Crystal record: Hf4ZrBN4 (I4/m)

This crystal was derived from Hf5BN4 (I4/m) by replacing 20% of the Hf by Zr in an ordered pattern.

Method
The geometry is from r2SCAN (VASP, 520 eV cutoff) under symmetry constraints. Values from the machine-learned potential PET-MAD-S 1.6 follow a separate relaxation.

Computing times, on virtual CPUs of a shared Intel Xeon server
Method | k-points | One run
r2SCAN (VASP) | 8×8×8 | not given
r2SCAN (GPAW) | 8×8×8 | 7.9 min on 8 CPUs
SCAN+rVV10 (VASP) | 8×8×8 | not given
PET-MAD-S 1.6 | n/a | under 1 s on 1 CPU
One run is the wall time to compute the 10-atom cell from scratch, at fixed geometry with those k-points, plus any analysis of its bands, orbitals and charges, which differs between methods.

The density of states is a broadened average over interpolated bands, and can be 20% or more from the value at the Fermi level itself.

Structure
Tetragonal, I4/m (No. 87), with a = 7.272 Å, c = 4.564 Å
B 2b (0, 0, 1/2)
N 8h (0.306, 0.103, 0)
Zr 2a (0, 0, 0)
Hf 8h (0.200, 0.402, 0)

Stability
At 0 K, PET-MAD-S 1.6 finds no imaginary vibration in a supercell of 80 atoms.

Properties
Method | Formation energy (eV/atom) | Volume per atom (Å³) | Bulk modulus (GPa) | Density of states within 0.4 eV of E_F (states/eV per atom)
r2SCAN | −1.792 | 12.07 | n/a | 0.23
PET-MAD-S 1.6 | −1.731 | 12.24 | 212 | n/a

It has no band gap in r2SCAN, and the states at the Fermi level are mainly Hf d.